Relaxed structures: TiCo7

One point defect at a time was put into TiCo7: Ti vacancy; Co vacancy (next to 12 Co). The perfect cell has 32 atoms. Its lattice was held, and the atoms relaxed.

TiCo7 (Fm-3m), spin-polarized, relaxed in r2SCAN+rVV10 (doubtful):
{"group": "Fm-3m", "cell": {"a": 7.103}, "sites": [["Co", "4b", 0, 0, 0.5], ["Co", "24d", 0, 0.25, 0.25], ["Ti", "4a", 0, 0, 0]]}

A neutral Ti vacancy in TiCo7 (Fm-3m), 32-atom cell, spin-polarized, relaxed in r2SCAN (doubtful):
{"group": "Pm-3m", "cell": {"a": 7.128}, "sites": [["Co", "1b", 0.5, 0.5, 0.5], ["Co", "3d", 0, 0, 0.5], ["Co", "12i", 0, 0.2417, 0.2417], ["Co", "12j", 0.2486, 0.2486, 0.5], ["Ti", "3c", 0, 0.5, 0.5]]}

A neutral Ti vacancy in TiCo7 (Fm-3m), 32-atom cell, spin-polarized, relaxed in PBEsol (doubtful):
{"group": "Pm-3m", "cell": {"a": 7.011}, "sites": [["Co", "1b", 0.5, 0.5, 0.5], ["Co", "3d", 0, 0, 0.5], ["Co", "12i", 0, 0.2401, 0.2401], ["Co", "12j", 0.2491, 0.2491, 0.5], ["Ti", "3c", 0, 0.5, 0.5]]}

A neutral Ti vacancy in TiCo7 (Fm-3m), 32-atom cell, spin-polarized, relaxed in r2SCAN+rVV10 (doubtful):
{"group": "Pm-3m", "cell": {"a": 7.103}, "sites": [["Co", "1b", 0.5, 0.5, 0.5], ["Co", "3d", 0, 0, 0.5], ["Co", "12i", 0, 0.2415, 0.2415], ["Co", "12j", 0.2486, 0.2486, 0.5], ["Ti", "3c", 0, 0.5, 0.5]]}

A neutral Co vacancy (next to 12 Co) in TiCo7 (Fm-3m), 32-atom cell, spin-polarized, relaxed in r2SCAN (doubtful):
{"group": "Pm-3m", "cell": {"a": 7.128}, "sites": [["Co", "3d", 0, 0, 0.5], ["Co", "12i", 0, 0.2499, 0.2499], ["Co", "12j", 0.2521, 0.2521, 0.5], ["Ti", "1a", 0, 0, 0], ["Ti", "3c", 0, 0.5, 0.5]]}

A neutral Co vacancy (next to 12 Co) in TiCo7 (Fm-3m), 32-atom cell, spin-polarized, relaxed in PBEsol:
{"group": "Pm-3m", "cell": {"a": 7.011}, "sites": [["Co", "3d", 0, 0, 0.5], ["Co", "12i", 0, 0.25, 0.25], ["Co", "12j", 0.2529, 0.2529, 0.5], ["Ti", "1a", 0, 0, 0], ["Ti", "3c", 0, 0.5, 0.5]]}

A neutral Co vacancy (next to 12 Co) in TiCo7 (Fm-3m), 32-atom cell, spin-polarized, relaxed in r2SCAN+rVV10 (doubtful):
{"group": "Pm-3m", "cell": {"a": 7.103}, "sites": [["Co", "3d", 0, 0, 0.5], ["Co", "12i", 0, 0.2499, 0.2499], ["Co", "12j", 0.2523, 0.2523, 0.5], ["Ti", "1a", 0, 0, 0], ["Ti", "3c", 0, 0.5, 0.5]]}
